Relaxed structures: In2AlN3

A uniaxial stress strained In2AlN3 along [001]. Positive strain is tensile. Indices refer to the conventional cell of the ordered crystal (Imm2). The atoms and the rest of the lattice relaxed, so that the only stress is the imposed one.

In2AlN3 (Imm2), relaxed in PBE (SIESTA):
{"group": "Imm2", "cell": {"a": 3.406, "b": 10.307, "c": 4.864}, "sites": [["Al", "2a", 0, 0, 0.0014], ["In", "4d", 0, 0.3372, 0.0015], ["N", "2b", 0, 0.5, 0.2975], ["N", "4d", 0, 0.1521, 0.224]]}

In2AlN3 (Imm2), -1.2% uniaxial strain along [001], relaxed in PBEsol (VASP):
{"group": "Imm2", "cell": {"a": 3.375, "b": 10.205, "c": 4.73}, "sites": [["Al", "2a", 0, 0, 0.001], ["In", "4d", 0, 0.3369, 0.0019], ["N", "2b", 0, 0.5, 0.2958], ["N", "4d", 0, 0.1528, 0.2247]]}

In2AlN3 (Imm2), -2.4% uniaxial strain along [001], relaxed in PBEsol (VASP):
{"group": "Imm2", "cell": {"a": 3.391, "b": 10.253, "c": 4.672}, "sites": [["Al", "2a", 0, 0, 0.0009], ["In", "4d", 0, 0.3369, 0.002], ["N", "2b", 0, 0.5, 0.2965], ["N", "4d", 0, 0.1529, 0.2243]]}

In2AlN3 (Imm2), -3.6% uniaxial strain along [001], relaxed in PBEsol (VASP):
{"group": "Imm2", "cell": {"a": 3.407, "b": 10.303, "c": 4.615}, "sites": [["Al", "2a", 0, 0, 0.0007], ["In", "4d", 0, 0.337, 0.0022], ["N", "2b", 0, 0.5, 0.2973], ["N", "4d", 0, 0.153, 0.2238]]}

In2AlN3 (Imm2), -3.6% uniaxial strain along [001], relaxed in PBE (SIESTA):
{"group": "Imm2", "cell": {"a": 3.455, "b": 10.453, "c": 4.688}, "sites": [["Al", "2a", 0, 0, 0.001], ["In", "4d", 0, 0.3374, 0.002], ["N", "2b", 0, 0.5, 0.2996], ["N", "4d", 0, 0.1523, 0.2227]]}

In2AlN3 (Imm2), -3.6% uniaxial strain along [001], other dimensions held, relaxed in PBEsol (VASP):
{"group": "Imm2", "cell": {"a": 3.359, "b": 10.157, "c": 4.615}, "sites": [["Al", "2a", 0, 0, 0.0001], ["In", "4d", 0, 0.337, 0.0025], ["N", "2b", 0, 0.5, 0.2972], ["N", "4d", 0, 0.1529, 0.2238]]}
